Relaxed structures: FeSi

Films of FeSi with (001) faces were cut to different thicknesses. Each has the bulk's composition, and bare surfaces. The in-plane lattice was held at the bulk's, and all atoms relaxed.

The (001) surface of FeSi (P213), 4.4 Å film, relaxed in r2SCAN (VASP) (doubtful):
8
Lattice="4.4046 0 0 0 4.4046 0 0 0 16.2088" pbc="T T F"
Si 3.644 2.982 6.622
Fe 2.925 0.744 6.665
Si 0.736 0.609 7.35
Fe 1.504 2.79 7.437
Fe 3.706 3.817 8.772
Si 2.938 1.593 8.859
Fe 0.723 1.459 9.544
Si 1.442 3.625 9.587

The (001) surface of FeSi (P213), 4.4 Å film, relaxed in PBEsol (VASP) (doubtful):
8
Lattice="4.406 0 0 0 4.406 0 0 0 16.2088" pbc="T T F"
Si 3.719 2.853 6.647
Fe 2.866 0.65 6.698
Si 0.67 0.651 7.304
Fe 1.556 2.812 7.437
Fe 3.759 3.797 8.772
Si 2.873 1.552 8.904
Fe 0.663 1.553 9.511
Si 1.516 3.756 9.562

The (001) surface of FeSi (P213), 6.6 Å film, relaxed in r2SCAN (VASP) (doubtful):
12
Lattice="4.4046 0 0 0 4.4046 0 0 0 18.4202" pbc="T T F"
Si 3.692 2.848 6.634
Fe 2.876 0.64 6.651
Si 0.682 0.683 7.312
Fe 1.559 2.828 7.507
Fe 3.812 3.799 8.75
Si 2.882 1.519 8.799
Si 1.522 3.721 9.621
Fe 0.592 1.596 9.671
Fe 2.845 0.626 10.913
Si 3.722 2.886 11.108
Si 0.713 0.645 11.786
Fe 1.529 2.842 11.769

The (001) surface of FeSi (P213), 8.8 Å film, relaxed in r2SCAN (VASP) (doubtful):
16
Lattice="4.4046 0 0 0 4.4046 0 0 0 20.6315" pbc="T T F"
Si 3.678 2.869 6.63
Fe 2.882 0.653 6.651
Si 0.689 0.675 7.319
Fe 1.551 2.814 7.513
Fe 3.805 3.798 8.749
Si 2.898 1.521 8.802
Si 1.511 3.711 9.613
Fe 0.603 1.595 9.711
Fe 2.806 0.607 10.921
Si 3.713 2.896 11.019
Si 0.696 0.681 11.83
Fe 1.603 2.809 11.883
Fe 3.754 3.793 13.118
Si 2.892 1.528 13.313
Fe 0.68 1.549 13.981
Si 1.476 3.738 14.002
